Relaxed structures: Hf2CoAl8

In Hf2CoAl8, one Hf atom in 8 was replaced by Ti or Zr. All runs used one cell of 44 atoms, in which the atoms and the lattice relaxed.

Hf2CoAl8 (P4/mmm), relaxed in PBEsol:
{"group": "P4/mmm", "cell": {"a": 4.068, "c": 10.651}, "sites": [["Al", "2e", 0, 0.5, 0.5], ["Al", "2h", 0.5, 0.5, 0.3089], ["Al", "4i", 0, 0.5, 0.1211], ["Co", "1a", 0, 0, 0], ["Hf", "2g", 0, 0, 0.3108]]}

Ti substituting for Hf in Hf2CoAl8 (P4/mmm), 1 in 8, relaxed in PBEsol:
{"group": "I4mm", "cell": {"a": 8.12, "c": 21.247}, "sites": [["Al", "8c", 0.2476, 0.2476, 0.1545], ["Al", "8c", 0.2498, 0.2498, 0.3453], ["Al", "8d", 0, 0.2471, 0.2488], ["Al", "8d", 0, 0.2477, 0.0615], ["Al", "8d", 0, 0.2502, 0.4396], ["Al", "8d", 0, 0.2503, 0.9398], ["Al", "8d", 0, 0.2503, 0.5609], ["Al", "8d", 0, 0.2504, 0.7497], ["Co", "2a", 0, 0, 0.5003], ["Co", "2a", 0, 0, 0.9999], ["Co", "4b", 0, 0.5, 0.0004], ["Hf", "2a", 0, 0, 0.3447], ["Hf", "2a", 0, 0, 0.6555], ["Hf", "2a", 0, 0, 0.8444], ["Hf", "4b", 0, 0.5, 0.1554], ["Hf", "4b", 0, 0.5, 0.3443], ["Ti", "2a", 0, 0, 0.1552]]}

Ti substituting for Hf in Hf2CoAl8 (P4/mmm), 1 in 8, relaxed in r2SCAN:
{"group": "I4mm", "cell": {"a": 8.139, "c": 21.275}, "sites": [["Al", "8c", 0.2476, 0.2476, 0.1544], ["Al", "8c", 0.2498, 0.2498, 0.3454], ["Al", "8d", 0, 0.2471, 0.2488], ["Al", "8d", 0, 0.2476, 0.0613], ["Al", "8d", 0, 0.2502, 0.4398], ["Al", "8d", 0, 0.2503, 0.94], ["Al", "8d", 0, 0.2503, 0.7497], ["Al", "8d", 0, 0.2503, 0.5606], ["Co", "2a", 0, 0, 0.5003], ["Co", "2a", 0, 0, 0.9999], ["Co", "4b", 0, 0.5, 0.0004], ["Hf", "2a", 0, 0, 0.3448], ["Hf", "2a", 0, 0, 0.6554], ["Hf", "2a", 0, 0, 0.8445], ["Hf", "4b", 0, 0.5, 0.1553], ["Hf", "4b", 0, 0.5, 0.3444], ["Ti", "2a", 0, 0, 0.1552]]}

Zr substituting for Hf in Hf2CoAl8 (P4/mmm), 1 in 8, relaxed in PBEsol:
{"group": "I4mm", "cell": {"a": 8.14, "c": 21.316}, "sites": [["Al", "8c", 0.2493, 0.2493, 0.6544], ["Al", "8c", 0.2499, 0.2499, 0.8456], ["Al", "8d", 0, 0.2499, 0.7501], ["Al", "8d", 0, 0.2499, 0.4394], ["Al", "8d", 0, 0.2499, 0.5604], ["Al", "8d", 0, 0.25, 0.9394], ["Al", "8d", 0, 0.2503, 0.0603], ["Al", "8d", 0, 0.2509, 0.2503], ["Co", "2a", 0, 0, 0.4999], ["Co", "2a", 0, 0, 0.9999], ["Co", "4b", 0, 0.5, 0.4999], ["Hf", "2a", 0, 0, 0.3444], ["Hf", "2a", 0, 0, 0.6554], ["Hf", "2a", 0, 0, 0.8447], ["Hf", "4b", 0, 0.5, 0.1554], ["Hf", "4b", 0, 0.5, 0.3447], ["Zr", "2a", 0, 0, 0.1557]]}

Zr substituting for Hf in Hf2CoAl8 (P4/mmm), 1 in 8, relaxed in r2SCAN:
{"group": "I4mm", "cell": {"a": 8.16, "c": 21.347}, "sites": [["Al", "8c", 0.2492, 0.2492, 0.6543], ["Al", "8c", 0.2499, 0.2499, 0.8457], ["Al", "8d", 0, 0.2499, 0.5602], ["Al", "8d", 0, 0.2499, 0.7501], ["Al", "8d", 0, 0.25, 0.4396], ["Al", "8d", 0, 0.25, 0.9396], ["Al", "8d", 0, 0.2503, 0.0601], ["Al", "8d", 0, 0.251, 0.2504], ["Co", "2a", 0, 0, 0.4999], ["Co", "2a", 0, 0, 0.9998], ["Co", "4b", 0, 0.5, 0.4998], ["Hf", "2a", 0, 0, 0.3446], ["Hf", "2a", 0, 0, 0.6552], ["Hf", "2a", 0, 0, 0.8448], ["Hf", "4b", 0, 0.5, 0.1553], ["Hf", "4b", 0, 0.5, 0.3449], ["Zr", "2a", 0, 0, 0.1556]]}
